WSO6 (P4/mmm)

WSO6 was built from WMoO6 (P4/mmm; itself made from WO3 by substitution) by replacing Mo by S.

How was it computed?
We optimised the atoms and lattice with plane-wave PBE in our DFT code, keeping the symmetry. We then ran SCAN (VASP) on the result. For comparison we relaxed it with the machine-learned potential PET-OMat-S.

Computing times, on virtual CPUs of a shared Intel Xeon (Granite Rapids) server
Method | k-points | One run
PBE (our DFT code) | 11×11×5 | 32 s on 1 CPU
SCAN (VASP) | 11×11×5 | not given
HSE06 (our DFT code) | 6×6×3 | 3.1 min on 1 CPU
PET-OMat-S | n/a | under 1 s on 1 CPU
One run is the wall time to compute the 8-atom cell from scratch, at fixed geometry with those k-points, plus any analysis of its bands, orbitals and charges, which differs between methods.

A machine-learned potential finds that this structure, once disturbed, distorts and gains at least 619 meV per atom. The density of states is a broadened average over interpolated bands, and can be 20% or more from the value at the Fermi level itself. The formation energy's elemental references include the S8 molecule.

What does the calculation predict?
Property | PBE | PET-OMat-S | SCAN
Formation energy (eV/atom) | −0.882 | n/a | n/a
Volume per atom (Å³) | 12.41 | 12.58 | n/a
Bulk modulus (GPa) | 160 | 154 | n/a
Density of states at E_F (states/eV per atom) | 0.63 | n/a | 0.53
Shear modulus (GPa) | 119 | 113 | n/a
Highest phonon at Γ (cm⁻¹) | 795 | 814 | n/a

It has no band gap in PBE, and the states at the Fermi level are mainly O p.

What is known of its stability?
At 0 K, PBE finds it unstable, with imaginary vibration at the zone centre (down to 708i cm⁻¹).

Where are the atoms?
The crystal is tetragonal (P4/mmm). Its primitive cell in extended XYZ format, in Å:
8
Lattice="3.7389 0 0 0 3.7389 0 0 0 7.1041" pbc="T T T"
O 0 1.869 0
O 1.869 0 0
O 0 0 1.639
O 0 1.869 3.552
O 1.869 0 3.552
O 0 0 5.465
S 0 0 0
W 0 0 3.552